Computed properties of Zr2V3Mn (R-3m)

This crystal was built from Zr2V3Fe (R-3m) by replacing Fe by Mn.

VASP relaxed the cell in PBEsol, with PBE PAW potentials (V_sv, Mn_pv, Zr_sv), a 500 eV cutoff, Gaussian smearing of 0.1 eV. A copy was also relaxed with the machine-learned potential MACE-MPA-0.

Computing times, on virtual CPUs of a shared server
Method | k-points | One run
PBEsol (VASP) | 9×9×9 | 2.9 min on 1 CPU
MACE-MPA-0 | n/a | under 1 s on 1 CPU
One run is the wall time to compute the 6-atom cell from scratch, at fixed geometry with those k-points, plus any analysis of its bands, orbitals and charges, which differs between methods.

The density of states is a broadened average over interpolated bands, and can be 20% or more from the value at the Fermi level itself. The properties listed below are for a state with no moment on Mn. The formation energy's elemental references include antiferromagnetic fcc Mn.

Property | Method and value
Formation energy (eV/atom) | PBEsol gives −0.120, MACE-MPA-0 gives −0.092
Volume per atom (Å³) | PBEsol gives 15.40, MACE-MPA-0 gives 16.01
Bulk modulus (GPa) | MACE-MPA-0 gives 137
Density of states at E_F (states/eV per atom) | PBEsol gives 1.18

It has no band gap in PBEsol, and the states at the Fermi level are mainly V d.

At 0 K, MACE-MPA-0 finds no imaginary vibration in a supercell of 48 atoms.

The crystal is trigonal (R-3m). Its primitive cell in extended XYZ format, in Å:
6
Lattice="2.6019 1.5022 3.9408 -2.6019 1.5022 3.9408 0 -3.0044 3.9408" pbc="T T T"
V -1.301 0.751 1.97
V 1.301 0.751 1.97
V 0 -1.502 1.97
Mn 0 0 0
Zr 0 0 7.402
Zr 0 0 4.42